Trigonal PbBi2Sb2Te7 from first principles

The starting structure is that of GeSb4Te7 (P-3m1), with Ge replaced by Pb and half of the Sb replaced by Bi in one ordered arrangement.

We optimised the atoms and lattice with plane-wave rev-vdW-DF2 in VASP, keeping the symmetry. We then ran the hybrid HSE06@PBE (GPAW) and GLLB-SC (GPAW) on the result.

Computing times, on virtual CPUs of a shared server
Method | k-points | One run
rev-vdW-DF2 (VASP) | 7×7×1 | not given
GLLB-SC (GPAW) | 7×7×1 | 3.4 min on 2 CPUs
HSE06@PBE (GPAW) | 4×4×1 | 2.7 min on 4 CPUs
One run is the wall time to compute the 12-atom cell from scratch, at fixed geometry with those k-points, plus any analysis of its bands, orbitals and charges, which differs between methods.

The HSE06@PBE k-mesh misses a band edge, which was reached by a step of 0.37 eV along the rev-vdW-DF2 bands. Spin-orbit coupling is left out of the properties listed below, though the crystal holds Bi, Pb and Te.

data_PbBi2Sb2Te7
_symmetry_space_group_name_H-M 'P3m1'
_symmetry_Int_Tables_number 156
_cell_length_a 4.409
_cell_length_b 4.409
_cell_length_c 24.069
_cell_angle_alpha 90
_cell_angle_beta 90
_cell_angle_gamma 120
loop_
_atom_site_label
_atom_site_fract_x
_atom_site_fract_y
_atom_site_fract_z
Sb1 0.3333 0.6667 0.0827
Sb2 0.6667 0.3333 0.6654
Te1 0.6667 0.3333 0.1521
Te2 0.3333 0.6667 0.8442
Te3 0 0 0.2622
Te4 0.3333 0.6667 0.5844
Te5 0.6667 0.3333 0.4193
Te6 0 0 0.0019
Te7 0 0 0.7342
Pb1 0 0 0.5021
Bi1 0.6667 0.3333 0.9171
Bi2 0.3333 0.6667 0.3344

Band gap (eV): rev-vdW-DF2 gives 0.20, HSE06@PBE gives 0.39, GLLB-SC gives 0.52
Formation energy (eV/atom): rev-vdW-DF2 gives −0.211
Volume per atom (Å³): rev-vdW-DF2 gives 33.77
Harmonic-mean electron mass (m_e): GLLB-SC gives 0.139

The rev-vdW-DF2 gap is so narrow that the bands may be crossed or inverted.